CsKPH (P3m1)

The starting structure is a calculated one from the Alexandria database (agm005180914).

Method
We optimised the atoms and lattice with plane-wave HSE06 in VASP, keeping the symmetry. We then ran PBEsol+SOC (GPAW) and RPA@r2SCAN (VASP) on the result. For comparison we relaxed it with r2SCAN (VASP).

Computing times, on virtual CPUs of a shared Intel Xeon server
Method | k-points | One run
HSE06 (VASP) | 3×3×3 | not given
r2SCAN (VASP) | 6×6×7 | not given
PBEsol+SOC (GPAW) | 6×6×7 | 65 s on 2 CPUs
rSCAN (GPAW) | 6×6×7 | 2.5 min on 2 CPUs
B1WC (VASP) | 3×3×3 | not given
RPA@r2SCAN (VASP) | n/a | not given
One run is the wall time to compute the 4-atom cell from scratch, at fixed geometry with those k-points, plus any analysis of its bands, orbitals and charges, which differs between methods. Semilocal runs correct the energies, forces and stresses of HSE06 (VASP) and B1WC (VASP) for a coarse k-mesh, and a single run's time leaves them out. The RPA's time for a cell covers about twenty starts of its program, on the primitive cell and several k-meshes, which count as one run.

The formation energy's elemental references include orthorhombic P. The RPA's numerical error is about 5 meV per atom in a crystal with a clear gap and 15 in one without, or at times three times that, so it doesn't resolve smaller differences. The HSE06 k-mesh is coarse, which can put its gap about 0.05 eV off.

Structure
The crystal is trigonal (P3m1). Its primitive cell in extended XYZ format, in Å:
4
Lattice="5.5328 0 0 -2.7664 4.7915 0 0 0 4.9804" pbc="T T T"
H 2.766 1.597 3.686
P 2.766 1.597 2.239
K 0 3.194 2.835
Cs 0 0 0.327

Stability
At 0 K, HSE06 finds no imaginary vibration at the zone centre, though PBEsol in the program Quantum ESPRESSO finds almost no stiffness against one strain.

Properties
Band gap (eV): HSE06 gives 1.69, r2SCAN gives 1.29, PBEsol+SOC gives 0.85
Formation energy (eV/atom): HSE06 gives −0.319, r2SCAN gives −0.398, RPA@r2SCAN gives −0.377
Volume per atom (Å³): HSE06 gives 33.01, r2SCAN gives 31.71
Harmonic-mean electron mass (m_e): r2SCAN gives 0.369
Harmonic-mean hole mass (m_e): r2SCAN gives 1.67
Highest TO phonon at Γ (cm⁻¹): HSE06 gives 2198, r2SCAN gives 2193

In HSE06 the gap is indirect. Local-orbital LDA in the program SIESTA disagrees on the volume per atom, giving 27.40 Å³.